Orthorhombic Ti2Rh3 from first principles

Ti2Rh3 was derived from V2Rh3 (Immm) by replacing V by Ti.

How was it computed?
Structure relaxed by PBEsol in the program VASP. Also run on that structure: TASK (VASP). Relaxed separately: the machine-learned potential PET-MAD-S 1.6 and r2SCAN (VASP).

Computing times, on virtual CPUs of a shared Intel Xeon server
Method | k-points | One run
PBEsol (VASP) | 12×12×12 | 3.1 min on 2 CPUs
r2SCAN (VASP) | 12×12×12 | 3.4 min on 2 CPUs
TASK (VASP) | 12×12×12 | 30 min on 2 CPUs
PET-MAD-S 1.6 | n/a | under 1 s on 1 CPU
One run is the wall time to compute the 5-atom cell from scratch, at fixed geometry with those k-points, plus any analysis of its bands, orbitals and charges, which differs between methods.

The cell's proportions changed by 31% as it relaxed. The relaxed crystal lies within 0.1 Å of the higher symmetry I4/mmm. In a test of crystals so near a higher symmetry, about one in twenty had stopped over 1 meV per atom short of its minimum. TASK is a meta-GGA for band gaps, whose exchange depends strongly on the kinetic energy density, with LDA correlation. The density of states is a broadened average over interpolated bands, and can be 20% or more from the value at the Fermi level itself.

What does the calculation predict?
Property | Method and value
Formation energy (eV/atom) | PBEsol gives −0.684, PET-MAD-S 1.6 gives −0.805, r2SCAN gives −0.762
Volume per atom (Å³) | PBEsol gives 14.39, PET-MAD-S 1.6 gives 14.70, r2SCAN gives 14.73
Bulk modulus (GPa) | PET-MAD-S 1.6 gives 177
Density of states at E_F (states/eV per atom) | PBEsol gives 0.72, r2SCAN gives 0.69, TASK gives 0.63

It has no band gap in PBEsol, and the states at the Fermi level are mainly Rh d and Ti d.

What is known of its stability?
At 0 K, PET-MAD-S 1.6 finds no imaginary vibration in a supercell of 80 atoms.

Where are the atoms?
The crystal is orthorhombic (Immm). Its primitive cell in extended XYZ format, in Å:
5
Lattice="-3.0841 0 0 0 3.1283 0 1.542 -1.5641 -7.4579" pbc="T T T"
Ti -1.542 1.564 -1.597
Ti 0 0 -5.861
Rh 0 0 0
Rh -1.542 1.564 -4.648
Rh 0 0 -2.81